Relaxed structures: Ti3Nb2Ru6Al

In Ti3Nb2Ru6Al, one Ti atom in 6 (next to 8 Ru) was replaced by Sc, V or Ta. All runs used one cell of 24 atoms, in which the atoms and the lattice relaxed.

Ti3Nb2Ru6Al (Pmm2), relaxed in HSEsol:
{"group": "Pmm2", "cell": {"a": 3.064, "b": 6.09, "c": 9.146}, "sites": [["Al", "1a", 0, 0, 0.6639], ["Nb", "1a", 0, 0, 0.9989], ["Nb", "1b", 0, 0.5, 0.6649], ["Ru", "2h", 0.5, 0.249, 0.4986], ["Ru", "2h", 0.5, 0.2502, 0.8322], ["Ru", "2h", 0.5, 0.2512, 0.1692], ["Ti", "1a", 0, 0, 0.338], ["Ti", "1b", 0, 0.5, 0.0025], ["Ti", "1b", 0, 0.5, 0.3318]]}

Ti3Nb2Ru6Al (Pmm2), relaxed in HSE06:
{"group": "Pmm2", "cell": {"a": 3.085, "b": 6.129, "c": 9.208}, "sites": [["Al", "1a", 0, 0, 0.6639], ["Nb", "1a", 0, 0, 0.9987], ["Nb", "1b", 0, 0.5, 0.6649], ["Ru", "2h", 0.5, 0.2491, 0.4988], ["Ru", "2h", 0.5, 0.2503, 0.8322], ["Ru", "2h", 0.5, 0.251, 0.169], ["Ti", "1a", 0, 0, 0.338], ["Ti", "1b", 0, 0.5, 0.0024], ["Ti", "1b", 0, 0.5, 0.3319]]}

Sc substituting for Ti (next to 8 Ru) in Ti3Nb2Ru6Al (Pmm2), 1 in 6, relaxed in r2SCAN:
{"group": "Fmm2", "cell": {"a": 6.216, "b": 12.349, "c": 18.559}, "sites": [["Al", "8c", 0, 0.2498, 0.0823], ["Nb", "4a", 0, 0, 0.0825], ["Nb", "4a", 0, 0, 0.5818], ["Nb", "8c", 0, 0.2499, 0.2493], ["Ru", "16e", 0.2467, 0.1262, 0.3331], ["Ru", "16e", 0.2472, 0.1272, 0.5008], ["Ru", "16e", 0.25, 0.1248, 0.1661], ["Sc", "4a", 0, 0, 0.9158], ["Ti", "4a", 0, 0, 0.2512], ["Ti", "4a", 0, 0, 0.416], ["Ti", "4a", 0, 0, 0.7503], ["Ti", "8c", 0, 0.2493, 0.4194]]}

Sc substituting for Ti (next to 8 Ru) in Ti3Nb2Ru6Al (Pmm2), 1 in 6, relaxed in PBEsol:
{"group": "Fmm2", "cell": {"a": 6.182, "b": 12.27, "c": 18.442}, "sites": [["Al", "8c", 0, 0.2498, 0.0824], ["Nb", "4a", 0, 0, 0.0824], ["Nb", "4a", 0, 0, 0.5817], ["Nb", "8c", 0, 0.25, 0.2495], ["Ru", "16e", 0.2469, 0.126, 0.3333], ["Ru", "16e", 0.2473, 0.1272, 0.5006], ["Ru", "16e", 0.25, 0.1248, 0.1662], ["Sc", "4a", 0, 0, 0.9158], ["Ti", "4a", 0, 0, 0.2512], ["Ti", "4a", 0, 0, 0.416], ["Ti", "4a", 0, 0, 0.7503], ["Ti", "8c", 0, 0.2494, 0.4192]]}

Sc substituting for Ti (next to 8 Ru) in Ti3Nb2Ru6Al (Pmm2), 1 in 6, relaxed in HSE06:
{"group": "Fmm2", "cell": {"a": 6.187, "b": 12.311, "c": 18.484}, "sites": [["Al", "8c", 0, 0.2498, 0.0822], ["Nb", "4a", 0, 0, 0.0825], ["Nb", "4a", 0, 0, 0.582], ["Nb", "8c", 0, 0.25, 0.2491], ["Ru", "16e", 0.2464, 0.1264, 0.3329], ["Ru", "16e", 0.2469, 0.1268, 0.5008], ["Ru", "16e", 0.25, 0.1245, 0.1664], ["Sc", "4a", 0, 0, 0.9158], ["Ti", "4a", 0, 0, 0.2512], ["Ti", "4a", 0, 0, 0.4161], ["Ti", "4a", 0, 0, 0.7503], ["Ti", "8c", 0, 0.2495, 0.4197]]}

V substituting for Ti (next to 8 Ru) in Ti3Nb2Ru6Al (Pmm2), 1 in 6, relaxed in r2SCAN:
{"group": "Fmm2", "cell": {"a": 6.178, "b": 12.297, "c": 18.435}, "sites": [["Al", "8c", 0, 0.2499, 0.0825], ["Nb", "4a", 0, 0, 0.0802], ["Nb", "4a", 0, 0, 0.5821], ["Nb", "8c", 0, 0.2495, 0.7499], ["Ru", "16e", 0.2496, 0.1239, 0.8352], ["Ru", "16e", 0.2499, 0.1252, 0.1658], ["Ru", "16e", 0.2499, 0.1261, 0.999], ["Ti", "4a", 0, 0, 0.2509], ["Ti", "4a", 0, 0, 0.4159], ["Ti", "4a", 0, 0, 0.7529], ["Ti", "8c", 0, 0.2484, 0.9188], ["V", "4a", 0, 0, 0.9157]]}

V substituting for Ti (next to 8 Ru) in Ti3Nb2Ru6Al (Pmm2), 1 in 6, relaxed in PBEsol:
{"group": "Fmm2", "cell": {"a": 6.142, "b": 12.225, "c": 18.333}, "sites": [["Al", "8c", 0, 0.2499, 0.0825], ["Nb", "4a", 0, 0, 0.0802], ["Nb", "4a", 0, 0, 0.582], ["Nb", "8c", 0, 0.2494, 0.7501], ["Ru", "16e", 0.2496, 0.1238, 0.8354], ["Ru", "16e", 0.2498, 0.1263, 0.9988], ["Ru", "16e", 0.2498, 0.1252, 0.1659], ["Ti", "4a", 0, 0, 0.2509], ["Ti", "4a", 0, 0, 0.4158], ["Ti", "4a", 0, 0, 0.7527], ["Ti", "8c", 0, 0.2486, 0.9185], ["V", "4a", 0, 0, 0.9158]]}

V substituting for Ti (next to 8 Ru) in Ti3Nb2Ru6Al (Pmm2), 1 in 6, relaxed in HSE06:
{"group": "Fmm2", "cell": {"a": 6.177, "b": 12.251, "c": 18.29}, "sites": [["Al", "8c", 0, 0.2496, 0.0827], ["Nb", "4a", 0, 0, 0.0768], ["Nb", "4a", 0, 0, 0.5831], ["Nb", "8c", 0, 0.2495, 0.7492], ["Ru", "16e", 0.2471, 0.1264, 0.4991], ["Ru", "16e", 0.2483, 0.125, 0.3346], ["Ru", "16e", 0.2498, 0.1244, 0.1662], ["Ti", "4a", 0, 0, 0.2497], ["Ti", "4a", 0, 0, 0.4158], ["Ti", "4a", 0, 0, 0.7557], ["Ti", "8c", 0, 0.2469, 0.9194], ["V", "4a", 0, 0, 0.9162]]}

Ta substituting for Ti (next to 8 Ru) in Ti3Nb2Ru6Al (Pmm2), 1 in 6, relaxed in r2SCAN:
{"group": "Fmm2", "cell": {"a": 6.201, "b": 12.352, "c": 18.546}, "sites": [["Al", "8c", 0, 0.2497, 0.9173], ["Nb", "4a", 0, 0, 0.4173], ["Nb", "4a", 0, 0, 0.9166], ["Nb", "8c", 0, 0.2498, 0.2508], ["Ru", "16e", 0.2489, 0.1249, 0.6657], ["Ru", "16e", 0.2492, 0.1268, 0.5001], ["Ru", "16e", 0.2499, 0.1255, 0.3343], ["Ta", "4a", 0, 0, 0.0837], ["Ti", "4a", 0, 0, 0.2495], ["Ti", "4a", 0, 0, 0.5842], ["Ti", "4a", 0, 0, 0.7491], ["Ti", "8c", 0, 0.2492, 0.5816]]}

Ta substituting for Ti (next to 8 Ru) in Ti3Nb2Ru6Al (Pmm2), 1 in 6, relaxed in PBEsol:
{"group": "Fmm2", "cell": {"a": 6.166, "b": 12.283, "c": 18.438}, "sites": [["Al", "8c", 0, 0.2496, 0.9172], ["Nb", "4a", 0, 0, 0.4174], ["Nb", "4a", 0, 0, 0.9167], ["Nb", "8c", 0, 0.2498, 0.2506], ["Ru", "16e", 0.2486, 0.1249, 0.6657], ["Ru", "16e", 0.2489, 0.1271, 0.5001], ["Ru", "16e", 0.2498, 0.1255, 0.3342], ["Ta", "4a", 0, 0, 0.0837], ["Ti", "4a", 0, 0, 0.2494], ["Ti", "4a", 0, 0, 0.5842], ["Ti", "4a", 0, 0, 0.7491], ["Ti", "8c", 0, 0.2493, 0.5818]]}

Ta substituting for Ti (next to 8 Ru) in Ti3Nb2Ru6Al (Pmm2), 1 in 6, relaxed in HSEsol:
{"group": "Fmm2", "cell": {"a": 6.135, "b": 12.224, "c": 18.347}, "sites": [["Al", "8c", 0, 0.2497, 0.9175], ["Nb", "4a", 0, 0, 0.4171], ["Nb", "4a", 0, 0, 0.9162], ["Nb", "8c", 0, 0.2499, 0.2509], ["Ru", "16e", 0.2486, 0.1248, 0.6657], ["Ru", "16e", 0.249, 0.1263, 0.5002], ["Ru", "16e", 0.2499, 0.1252, 0.3341], ["Ta", "4a", 0, 0, 0.0838], ["Ti", "4a", 0, 0, 0.2496], ["Ti", "4a", 0, 0, 0.5843], ["Ti", "4a", 0, 0, 0.7491], ["Ti", "8c", 0, 0.2491, 0.5815]]}

Ta substituting for Ti (next to 8 Ru) in Ti3Nb2Ru6Al (Pmm2), 1 in 6, relaxed in HSE06:
{"group": "Fmm2", "cell": {"a": 6.177, "b": 12.302, "c": 18.466}, "sites": [["Al", "8c", 0, 0.2497, 0.0825], ["Nb", "4a", 0, 0, 0.0838], ["Nb", "4a", 0, 0, 0.583], ["Nb", "8c", 0, 0.2499, 0.749], ["Ru", "16e", 0.2487, 0.1248, 0.3342], ["Ru", "16e", 0.249, 0.1261, 0.4998], ["Ru", "16e", 0.2499, 0.1252, 0.6659], ["Ta", "4a", 0, 0, 0.9163], ["Ti", "4a", 0, 0, 0.2508], ["Ti", "4a", 0, 0, 0.4158], ["Ti", "4a", 0, 0, 0.7503], ["Ti", "8c", 0, 0.2491, 0.4186]]}
